Relaxed structures: Ge3Si3N8

In Ge3Si3N8, one Ge atom in 6 was replaced by B, Al or In. All runs used one cell of 28 atoms, in which the atoms and the lattice relaxed.

B substituting for Ge in Ge3Si3N8 (P-6), 1 in 6, spin-polarized, relaxed in PBE (GPAW):
28
Lattice="-5.9651 0 0 0 6.7801 -3.8663 0 -6.811 -3.9196" pbc="T T T"
N -2.976 -2.066 -6.504
N -0.006 -2.066 -6.504
Ge -1.491 -1.498 -5.618
Ge -4.474 -1.656 -5.539
N -1.491 0.355 -5.402
Si -5.914 1.225 -5.322
Si -3.034 1.225 -5.322
N -4.474 0.202 -5.245
N -4.474 4.419 -4.874
N -1.491 4.379 -4.923
Si -5.961 3.935 -4.117
Si -2.987 3.935 -4.117
N -4.474 -2.5 -3.871
N -1.491 -2.215 -3.912
N -5.939 2.22 -3.867
N -3.009 2.22 -3.867
B -4.474 -4.119 -3.71
Ge -1.491 -4.074 -3.657
N -5.791 -4.564 -2.904
N -3.157 -4.564 -2.904
Ge -4.474 -1.244 -2.472
Ge -1.491 -1.127 -2.416
N -5.934 -0.128 -2.366
N -3.014 -0.128 -2.366
Si -5.923 1.619 -2.21
Si -3.025 1.619 -2.21
N -1.491 2.045 -1.466
N -4.474 2.118 -1.315

Al substituting for Ge in Ge3Si3N8 (P-6), 1 in 6, spin-polarized, relaxed in PBE (GPAW):
28
Lattice="-6.0438 0 0 0 6.8762 -3.9785 0 -6.8607 -3.9518" pbc="T T T"
N -6.041 -2.035 -6.606
N -3.025 -2.035 -6.606
Ge -1.511 -1.556 -5.67
Ge -4.533 -1.539 -5.657
N -4.533 0.31 -5.354
Si -3.015 1.236 -5.374
Si -0.007 1.236 -5.374
N -1.511 0.282 -5.331
N -4.533 4.521 -5.007
N -1.511 4.52 -5.005
Si -6.042 4.034 -4.218
Si -3.024 4.034 -4.218
N -4.533 -2.288 -3.962
N -1.511 -2.302 -3.954
N -3.012 2.302 -3.975
N -0.01 2.302 -3.975
Al -4.533 -4.154 -3.741
Ge -1.511 -4.178 -3.707
N -6.039 -4.694 -2.834
N -3.027 -4.694 -2.834
Ge -4.533 -1.164 -2.489
Ge -1.511 -1.161 -2.472
N -3.02 -0.11 -2.435
N -0.002 -0.11 -2.435
Si -6.029 1.644 -2.343
Si -3.037 1.644 -2.343
N -4.533 2.08 -1.556
N -1.511 2.092 -1.548

In substituting for Ge in Ge3Si3N8 (P-6), 1 in 6, spin-polarized, relaxed in PBE (GPAW):
28
Lattice="-6.1098 0 0 0 6.9383 -4.0621 0 -6.8862 -3.9717" pbc="T T T"
N -6.107 -2.007 -6.679
N -3.058 -2.007 -6.679
Ge -4.582 -1.46 -5.759
Ge -1.527 -1.587 -5.703
N -4.582 0.385 -5.435
Si -3.013 1.235 -5.411
Si -0.042 1.235 -5.411
N -1.527 0.243 -5.287
N -4.582 4.582 -5.101
N -1.527 4.595 -5.077
Si -3.051 4.097 -4.29
Si -0.004 4.097 -4.29
N -3.013 2.352 -4.056
N -0.042 2.352 -4.056
N -1.527 -2.351 -3.977
N -4.582 -2.099 -4.026
Ge -1.527 -4.238 -3.759
In -4.582 -4.146 -3.751
N -2.934 -4.832 -2.807
N -0.121 -4.832 -2.807
Ge -1.527 -1.178 -2.499
Ge -4.582 -1.092 -2.477
N -3.028 -0.091 -2.443
N -0.027 -0.091 -2.443
Si -3.045 1.668 -2.436
Si -0.009 1.668 -2.436
N -4.582 2.087 -1.763
N -1.527 2.143 -1.615
